Trigonal Pd3MgIn2 from first principles

This crystal was built from PdIn (Pm-3m) by replacing 33.3% of the In by Mg in an ordered pattern.

Method
We optimised the atoms and lattice with plane-wave PBEsol in VASP, keeping the symmetry. For comparison we relaxed it with the hybrid HSE06 (VASP).

Computing times, on virtual CPUs of a shared Intel Xeon server
Method | k-points | One run
PBEsol (VASP) | 10×10×7 | 89 s on 1 CPU
r2SCAN (VASP) | 10×10×7 | 4.2 min on 1 CPU
OFR2 (VASP) | 10×10×7 | 1.9 min on 1 CPU
HSEsol (VASP) | 8×8×6 | 13 min on 16 CPUs
HSE06 (VASP) | 8×8×6 | 16 min on 16 CPUs
One run is the wall time to compute the 6-atom cell from scratch, at fixed geometry with those k-points, plus any analysis of its bands, orbitals and charges, which differs between methods. HSEsol (VASP) takes its exact exchange from every second k-point along each axis. HSE06 (VASP) takes its exact exchange from every second k-point along each axis.

PBEsol: This metal's shear constants change too much with the k-mesh or smearing to give. The thermal expansion is from quasi-harmonic theory to first order, for the perfect crystal. Against 85 measured crystals, PBEsol's mean coefficient was typically 8% off in insulators and 12% in metals, mostly too low, and one time in ten a quarter off or more. The phonons were computed in supercells, with k-meshes of their own and a smearing of 0.3 eV. The learned potential's expansion is only a rough guide: typically 10% off PBEsol's, and at times a third or more. A metal's electrons add a small part, which the learned potential leaves out. The heat capacity is that of harmonic phonons and any free electrons at the static lattice, with the work of expansion. Against 97 measured crystals, PBEsol's heat capacity was typically 1.5% off, and one time in ten 5% or more. HSE06 tends to make a metal's bands too wide and its moments too large, so a GGA is often nearer to measurement.

Structure
Trigonal, P-3m1 (No. 164), with a = 4.553 Å, c = 5.557 Å
Pd 2d (2/3, 1/3, 0.328), 1a (0, 0, 0)
Mg 1b (0, 0, 1/2)
In 2d (1/3, 2/3, 0.176)

Properties
Method | Formation energy (eV/atom) | Volume per atom (Å³) | Mean linear thermal expansion coefficient at 300 K (10⁻⁶/K) | Heat capacity at constant pressure at 300 K (J/(K·mol of atoms))
PBEsol | −0.633 | 16.62 | 14.9 | 25.0
HSE06 | −0.816 | 17.02 | n/a | n/a

It has no band gap in PBEsol. It has none in HSEsol or HSE06 either.

Stability
At 0 K, PBEsol finds no imaginary vibration at the zone centre. Its PBEsol energy of mixing from PdIn and PdMg in the Pm-3m structure is −49 meV/atom.